Relaxed structures: HfTi2Mo2N5

In HfTi2Mo2N5, every Mo atom was replaced by Al, Cr or Ta. Each began in the structure of HfTi2Mo2N5, and the atoms and the lattice relaxed within its symmetry.

HfTi2Mo2N5 (R-3m), unstable to distortion according to a learned potential, relaxed in PBEsol (our DFT code):
{"group": "R-3m", "cell": {"a": 3.033, "c": 37.444}, "sites": [["Hf", "3b", 0, 0, 0.5], ["Mo", "6c", 0, 0, 0.0981], ["N", "3a", 0, 0, 0], ["N", "6c", 0, 0, 0.2009], ["N", "6c", 0, 0, 0.3969], ["Ti", "6c", 0, 0, 0.3019]]}

HfTi2Mo2N5 (R-3m), unstable to distortion according to a learned potential, relaxed in BEEF-vdW (VASP):
{"group": "R-3m", "cell": {"a": 3.069, "c": 37.957}, "sites": [["Hf", "3b", 0, 0, 0.5], ["Mo", "6c", 0, 0, 0.0981], ["N", "3a", 0, 0, 0], ["N", "6c", 0, 0, 0.2], ["N", "6c", 0, 0, 0.3968], ["Ti", "6c", 0, 0, 0.302]]}

HfTi2Mo2N5 (R-3m), unstable to distortion according to a learned potential, relaxed in HSE06 (our DFT code):
{"group": "R-3m", "cell": {"a": 3.04, "c": 37.442}, "sites": [["Hf", "3b", 0, 0, 0.5], ["Mo", "6c", 0, 0, 0.0979], ["N", "3a", 0, 0, 0], ["N", "6c", 0, 0, 0.2004], ["N", "6c", 0, 0, 0.396], ["Ti", "6c", 0, 0, 0.3011]]}

HfTi2Al2N5 (R-3m), relaxed in PBEsol (our DFT code):
{"group": "R-3m", "cell": {"a": 2.968, "c": 36.936}, "sites": [["Al", "6c", 0, 0, 0.0971], ["Hf", "3b", 0, 0, 0.5], ["N", "3a", 0, 0, 0], ["N", "6c", 0, 0, 0.2052], ["N", "6c", 0, 0, 0.4006], ["Ti", "6c", 0, 0, 0.3021]]}

HfTi2Al2N5 (R-3m), relaxed in BEEF-vdW (VASP):
{"group": "R-3m", "cell": {"a": 2.996, "c": 37.261}, "sites": [["Al", "6c", 0, 0, 0.0971], ["Hf", "3b", 0, 0, 0.5], ["N", "3a", 0, 0, 0], ["N", "6c", 0, 0, 0.205], ["N", "6c", 0, 0, 0.4012], ["Ti", "6c", 0, 0, 0.302]]}

HfTi2Al2N5 (R-3m), relaxed in HSE06 (our DFT code):
{"group": "R-3m", "cell": {"a": 2.974, "c": 36.852}, "sites": [["Al", "6c", 0, 0, 0.0967], ["Hf", "3b", 0, 0, 0.5], ["N", "3a", 0, 0, 0], ["N", "6c", 0, 0, 0.2049], ["N", "6c", 0, 0, 0.4008], ["Ti", "6c", 0, 0, 0.3025]]}

HfTi2Cr2N5 (R-3m), spin-polarized, not the ground state, relaxed in BEEF-vdW (VASP):
{"group": "R-3m", "cell": {"a": 3.069, "c": 35.94}, "sites": [["Cr", "6c", 0, 0, 0.0981], ["Hf", "3b", 0, 0, 0.5], ["N", "3a", 0, 0, 0], ["N", "6c", 0, 0, 0.2027], ["N", "6c", 0, 0, 0.4007], ["Ti", "6c", 0, 0, 0.2996]]}

HfTi2Cr2N5 (R-3m), spin-polarized, not the ground state, relaxed in HSE06 (our DFT code):
{"group": "R-3m", "cell": {"a": 3.033, "c": 36.294}, "sites": [["Cr", "6c", 0, 0, 0.0979], ["Hf", "3b", 0, 0, 0.5], ["N", "3a", 0, 0, 0], ["N", "6c", 0, 0, 0.203], ["N", "6c", 0, 0, 0.4004], ["Ti", "6c", 0, 0, 0.3021]]}

HfTi2Ta2N5 (R-3m), unstable to distortion according to a learned potential, relaxed in r2SCAN (our DFT code):
{"group": "R-3m", "cell": {"a": 3.078, "c": 37.894}, "sites": [["Hf", "3b", 0, 0, 0.5], ["N", "3a", 0, 0, 0], ["N", "6c", 0, 0, 0.2018], ["N", "6c", 0, 0, 0.3967], ["Ta", "6c", 0, 0, 0.0971], ["Ti", "6c", 0, 0, 0.3017]]}

HfTi2Ta2N5 (R-3m), unstable to distortion according to a learned potential, relaxed in PBEsol (our DFT code):
{"group": "R-3m", "cell": {"a": 3.062, "c": 37.653}, "sites": [["Hf", "3b", 0, 0, 0.5], ["N", "3a", 0, 0, 0], ["N", "6c", 0, 0, 0.2021], ["N", "6c", 0, 0, 0.3965], ["Ta", "6c", 0, 0, 0.097], ["Ti", "6c", 0, 0, 0.3018]]}

HfTi2Ta2N5 (R-3m), unstable to distortion according to a learned potential, relaxed in BEEF-vdW (VASP):
{"group": "R-3m", "cell": {"a": 3.095, "c": 38.095}, "sites": [["Hf", "3b", 0, 0, 0.5], ["N", "3a", 0, 0, 0], ["N", "6c", 0, 0, 0.2016], ["N", "6c", 0, 0, 0.3967], ["Ta", "6c", 0, 0, 0.0972], ["Ti", "6c", 0, 0, 0.3019]]}

HfTi2Ta2N5 (R-3m), unstable to distortion according to a learned potential, relaxed in HSE06 (our DFT code):
{"group": "R-3m", "cell": {"a": 3.069, "c": 37.682}, "sites": [["Hf", "3b", 0, 0, 0.5], ["N", "3a", 0, 0, 0], ["N", "6c", 0, 0, 0.202], ["N", "6c", 0, 0, 0.396], ["Ta", "6c", 0, 0, 0.0967], ["Ti", "6c", 0, 0, 0.3012]]}

HfTi2Ta2N5 (R-3m), held on the lattice of HfTi2Mo2N5, relaxed in r2SCAN (our DFT code):
{"group": "R-3m", "cell": {"a": 3.053, "c": 37.759}, "sites": [["Hf", "3b", 0, 0, 0.5], ["N", "3a", 0, 0, 0], ["N", "6c", 0, 0, 0.2019], ["N", "6c", 0, 0, 0.3965], ["Ta", "6c", 0, 0, 0.0971], ["Ti", "6c", 0, 0, 0.3018]]}

HfTi2Ta2N5 (R-3m), held on the lattice of HfTi2Mo2N5, relaxed in PBEsol (our DFT code):
{"group": "R-3m", "cell": {"a": 3.033, "c": 37.449}, "sites": [["Hf", "3b", 0, 0, 0.5], ["N", "3a", 0, 0, 0], ["N", "6c", 0, 0, 0.2022], ["N", "6c", 0, 0, 0.3963], ["Ta", "6c", 0, 0, 0.0969], ["Ti", "6c", 0, 0, 0.3019]]}

HfTi2Ta2N5 (R-3m), held on the lattice of HfTi2Mo2N5, relaxed in BEEF-vdW (VASP):
{"group": "R-3m", "cell": {"a": 3.069, "c": 37.963}, "sites": [["Hf", "3b", 0, 0, 0.5], ["N", "3a", 0, 0, 0], ["N", "6c", 0, 0, 0.2016], ["N", "6c", 0, 0, 0.3965], ["Ta", "6c", 0, 0, 0.0972], ["Ti", "6c", 0, 0, 0.3019]]}

HfTi2Ta2N5 (R-3m), held on the lattice of HfTi2Mo2N5, relaxed in HSE06 (our DFT code):
{"group": "R-3m", "cell": {"a": 3.04, "c": 37.431}, "sites": [["Hf", "3b", 0, 0, 0.5], ["N", "3a", 0, 0, 0], ["N", "6c", 0, 0, 0.2021], ["N", "6c", 0, 0, 0.3958], ["Ta", "6c", 0, 0, 0.0966], ["Ti", "6c", 0, 0, 0.3013]]}
